Relaxed structures: W3MoSSe7

In W3MoSSe7, one Se atom in 14 (site 6 of 7) was replaced by As or Bi. All runs used one cell of 24 atoms, in which the atoms and the lattice relaxed.

As substituting for Se (site 6 of 7) in W3MoSSe7 (Pm), 1 in 14, relaxed in r2SCAN+rVV10:
24
Lattice="5.7105 3.296 -0.0008 -5.7105 3.296 0.0008 -0.0017 3.296 12.8718" pbc="T T T"
Se -4.753 3.286 1.541
Se 0.958 3.306 1.54
S -1.925 1.648 1.699
S -1.907 4.944 1.691
Mo -0.983 3.303 3.191
W -3.771 4.944 3.19
W 1.927 4.944 3.198
Mo -0.983 6.585 3.191
Se 0.947 3.293 4.83
Se 0.947 6.595 4.83
As -1.902 4.944 4.884
Se 3.809 4.944 4.873
Se -0.953 3.3 7.985
Se -3.804 4.944 7.986
Se 1.902 4.944 7.989
Se -0.953 6.588 7.985
W 0.95 3.294 9.65
W -1.903 4.944 9.65
W 3.81 4.944 9.646
W 0.95 6.593 9.65
Se 1.907 4.944 11.313
Se -0.954 6.592 11.319
Se 4.756 6.591 11.318
Se 1.906 8.24 11.315

As substituting for Se (site 6 of 7) in W3MoSSe7 (Pm), 1 in 14, relaxed in rVV10:
24
Lattice="5.7975 3.3463 0.0005 -5.7975 3.3463 -0.0005 0.0013 3.3463 12.9467" pbc="T T T"
Se -4.824 3.336 1.521
Se 0.973 3.356 1.521
S -1.952 1.673 1.69
S -1.933 5.019 1.682
Mo -0.998 3.354 3.199
W -3.823 5.019 3.199
W 1.961 5.019 3.208
Mo -0.998 6.684 3.199
Se 0.962 3.343 4.87
As -1.928 5.019 4.933
Se 3.87 5.019 4.917
Se 0.962 6.695 4.87
Se -0.966 3.35 8.015
Se -3.861 5.019 8.015
Se 1.932 5.019 8.02
Se -0.966 6.689 8.015
W 0.965 3.345 9.713
W -1.93 5.019 9.711
W 3.869 5.019 9.71
W 0.965 6.694 9.713
Se 1.937 5.019 11.407
Se -0.969 6.693 11.413
Se 4.829 6.692 11.413
Se 1.937 8.366 11.409

Bi substituting for Se (site 6 of 7) in W3MoSSe7 (Pm), 1 in 14, spin-polarized, relaxed in r2SCAN+rVV10:
24
Lattice="5.6959 3.297 0.0062 -5.6959 3.297 -0.0062 0.016 3.297 13.2924" pbc="T T T"
Se -4.746 3.294 1.521
Se 0.95 3.3 1.527
S -1.906 1.648 1.67
S -1.894 4.945 1.684
Mo -0.996 3.292 3.177
W -3.748 4.945 3.153
W 1.941 4.945 3.187
Mo -0.996 6.599 3.177
Se 0.953 3.298 4.825
Se 0.953 6.593 4.825
Se 3.789 4.945 4.896
Bi -1.883 4.945 5.331
Se -0.927 3.289 8.377
Se -3.791 4.945 8.374
Se 1.914 4.945 8.371
Se -0.927 6.602 8.377
W 0.966 3.3 10.049
W -1.882 4.945 10.033
W 3.81 4.945 10.049
W 0.966 6.591 10.049
Se 1.915 4.945 11.717
Se -0.941 6.592 11.711
Se 4.755 6.596 11.717
Se 1.917 8.242 11.711

Bi substituting for Se (site 6 of 7) in W3MoSSe7 (Pm), 1 in 14, spin-polarized, relaxed in rVV10:
24
Lattice="5.788 3.3444 0.0051 -5.788 3.3444 -0.0051 0.0137 3.3444 13.3333" pbc="T T T"
Se -4.823 3.341 1.496
Se 0.965 3.348 1.501
S -1.935 1.672 1.661
S -1.924 5.017 1.673
Mo -1.005 3.345 3.18
W -3.81 5.017 3.162
W 1.97 5.017 3.194
Mo -1.005 6.688 3.18
Se 0.969 3.345 4.864
Se 3.854 5.017 4.93
Se 0.969 6.688 4.864
Bi -1.915 5.017 5.381
Se -0.945 3.334 8.377
Se -3.858 5.017 8.375
Se 1.941 5.017 8.369
Se -0.945 6.699 8.377
W 0.978 3.349 10.081
W -1.916 5.017 10.064
W 3.866 5.017 10.081
W 0.978 6.684 10.081
Se 1.943 5.017 11.781
Se -0.96 6.686 11.775
Se 4.828 6.691 11.78
Se 1.946 8.361 11.773
